Relaxed structures: WMo3N4

A uniaxial stress strained WMo3N4 along [1-100]. Positive strain is tensile. The atoms and the rest of the lattice relaxed, so that the only stress is the imposed one.

WMo3N4 (P-3m1), unstable to distortion according to a learned potential, relaxed in LDA (Quantum ESPRESSO):
{"group": "P-3m1", "cell": {"a": 2.816, "c": 11.257}, "sites": [["Mo", "1b", 0, 0, 0.5], ["Mo", "2c", 0, 0, 0.2516], ["N", "2d", "1/3", "2/3", 0.1249], ["N", "2d", "1/3", "2/3", 0.6246], ["W", "1a", 0, 0, 0]]}

WMo3N4 (P-3m1), unstable to distortion according to a learned potential, relaxed in PBE (CP2K):
{"group": "P-3m1", "cell": {"a": 2.856, "c": 11.419}, "sites": [["Mo", "1b", 0, 0, 0.5], ["Mo", "2c", 0, 0, 0.2512], ["N", "2d", "1/3", "2/3", 0.1227], ["N", "2d", "1/3", "2/3", 0.6252], ["W", "1a", 0, 0, 0]]}

WMo3N4 (P-3m1), -2% uniaxial strain along [1-100], relaxed in LDA (Quantum ESPRESSO):
{"group": "C2/m", "cell": {"a": 4.779, "b": 2.833, "c": 11.304, "beta": 90.02}, "sites": [["Mo", "2c", 0, 0, 0.5], ["Mo", "4i", 0.0001, 0, 0.7484], ["N", "4i", 0.1629, 0.5, 0.125], ["N", "4i", 0.1632, 0.5, 0.6246], ["W", "2a", 0, 0, 0]]}

WMo3N4 (P-3m1), -1% uniaxial strain along [1-100], relaxed in LDA (Quantum ESPRESSO):
{"group": "C2/m", "cell": {"a": 4.828, "b": 2.825, "c": 11.28, "beta": 90.01}, "sites": [["Mo", "2c", 0, 0, 0.5], ["Mo", "4i", 0.0001, 0, 0.7484], ["N", "4i", 0.1648, 0.5, 0.125], ["N", "4i", 0.1649, 0.5, 0.6246], ["W", "2a", 0, 0, 0]]}

WMo3N4 (P-3m1), +1% uniaxial strain along [1-100], relaxed in LDA (Quantum ESPRESSO):
{"group": "C2/m", "cell": {"a": 4.925, "b": 2.807, "c": 11.235, "beta": 90.01}, "sites": [["Mo", "2c", 0, 0, 0.5], ["Mo", "4i", 0.0001, 0, 0.7484], ["N", "4i", 0.1684, 0.5, 0.3753], ["N", "4i", 0.1684, 0.5, 0.8751], ["W", "2a", 0, 0, 0]]}

WMo3N4 (P-3m1), +2% uniaxial strain along [1-100], relaxed in LDA (Quantum ESPRESSO):
{"group": "C2/m", "cell": {"a": 4.974, "b": 2.798, "c": 11.212, "beta": 90.02}, "sites": [["Mo", "2c", 0, 0, 0.5], ["Mo", "4i", 0.0001, 0, 0.7484], ["N", "4i", 0.1699, 0.5, 0.3753], ["N", "4i", 0.1702, 0.5, 0.8752], ["W", "2a", 0, 0, 0]]}

WMo3N4 (P-3m1), +2% uniaxial strain along [1-100], relaxed in PBE (CP2K):
{"group": "C2/m", "cell": {"a": 5.046, "b": 2.84, "c": 11.373, "beta": 90.04}, "sites": [["Mo", "2c", 0, 0, 0.5], ["Mo", "4i", 0.0002, 0, 0.7487], ["N", "4i", 0.1697, 0.5, 0.3748], ["N", "4i", 0.1701, 0.5, 0.8774], ["W", "2a", 0, 0, 0]]}

WMo3N4 (P-3m1), +2% uniaxial strain along [1-100], other dimensions held, relaxed in LDA (Quantum ESPRESSO):
{"group": "C2/m", "cell": {"a": 4.974, "b": 2.816, "c": 11.257, "beta": 90.0}, "sites": [["Mo", "2c", 0, 0, 0.5], ["Mo", "4i", 0.0001, 0, 0.7484], ["N", "4i", 0.1691, 0.5, 0.3753], ["N", "4i", 0.1693, 0.5, 0.8753], ["W", "2a", 0, 0, 0]]}
